Relaxed structures: LaCoGe

In LaCoGe, the spins of the Co atoms were started parallel, alternating in sign from one plane of Co to the next, or absent. The atoms, the lattice and the sizes of the moments relaxed in each state.

LaCoGe (P4/nmm), spins ferromagnetic, relaxed in PBEsol:
{"group": "P4/nmm", "origin": 2, "cell": {"a": 4.12, "c": 7.004}, "sites": [["Co", "2a", 0.25, 0.75, 0], ["Ge", "2c", 0.25, 0.25, 0.1751], ["La", "2c", 0.25, 0.25, 0.6898]]}

LaCoGe (P4/nmm), spins ferromagnetic, relaxed in r2SCAN (doubtful):
{"group": "P4/nmm", "origin": 2, "cell": {"a": 4.336, "c": 6.734}, "sites": [["Co", "2a", 0.25, 0.75, 0], ["Ge", "2c", 0.25, 0.25, 0.18], ["La", "2c", 0.25, 0.25, 0.6952]]}

LaCoGe (P4/nmm), spins alternating (001) planes, relaxed in PBEsol:
{"group": "P4/nmm", "origin": 2, "cell": {"a": 4.125, "c": 6.996}, "sites": [["Co", "2a", 0.25, 0.75, 0], ["Ge", "2c", 0.25, 0.25, 0.1746], ["La", "2c", 0.25, 0.25, 0.6902]]}

LaCoGe (P4/nmm), spins alternating (001) planes, relaxed in r2SCAN (doubtful: it relaxed to a cell whose proportions differ from the given one's by over 8%):
{"group": "P4/nmm", "origin": 2, "cell": {"a": 4.336, "c": 6.744}, "sites": [["Co", "2a", 0.25, 0.75, 0], ["Ge", "2c", 0.25, 0.25, 0.18], ["La", "2c", 0.25, 0.25, 0.6956]]}

LaCoGe (P4/nmm), spins alternating (100) planes, relaxed in PBEsol:
{"group": "P4/nmm", "origin": 2, "cell": {"a": 4.12, "c": 7.005}, "sites": [["Co", "2a", 0.25, 0.75, 0], ["Ge", "2c", 0.25, 0.25, 0.8249], ["La", "2c", 0.25, 0.25, 0.3102]]}

LaCoGe (P4/nmm), spins alternating (100) planes, relaxed in r2SCAN (doubtful):
{"group": "P4/nmm", "origin": 2, "cell": {"a": 4.257, "c": 6.993}, "sites": [["Co", "2a", 0.25, 0.75, 0], ["Ge", "2c", 0.25, 0.25, 0.8144], ["La", "2c", 0.25, 0.25, 0.3059]]}

LaCoGe (started in P4/nmm), spins alternating (110) planes, relaxed in PBEsol:
{"group": "Cmme", "cell": {"a": 5.78, "b": 5.838, "c": 7.042}, "sites": [["Co", "4a", 0.25, 0, 0], ["Ge", "4g", 0, 0.25, 0.1759], ["La", "4g", 0, 0.25, 0.69]]}

LaCoGe (started in P4/nmm), spins alternating (110) planes, relaxed in r2SCAN:
{"group": "Cmme", "cell": {"a": 5.967, "b": 6.068, "c": 6.942}, "sites": [["Co", "4a", 0.25, 0, 0], ["Ge", "4g", 0, 0.25, 0.18], ["La", "4g", 0, 0.25, 0.6955]]}

LaCoGe (P4/nmm), no spin, relaxed in PBEsol:
{"group": "P4/nmm", "origin": 2, "cell": {"a": 4.1, "c": 7.056}, "sites": [["Co", "2a", 0.25, 0.75, 0], ["Ge", "2c", 0.25, 0.25, 0.1758], ["La", "2c", 0.25, 0.25, 0.6899]]}

LaCoGe (P4/nmm), no spin, relaxed in r2SCAN:
{"group": "P4/nmm", "origin": 2, "cell": {"a": 4.13, "c": 7.261}, "sites": [["Co", "2a", 0.25, 0.75, 0], ["Ge", "2c", 0.25, 0.25, 0.1726], ["La", "2c", 0.25, 0.25, 0.6976]]}
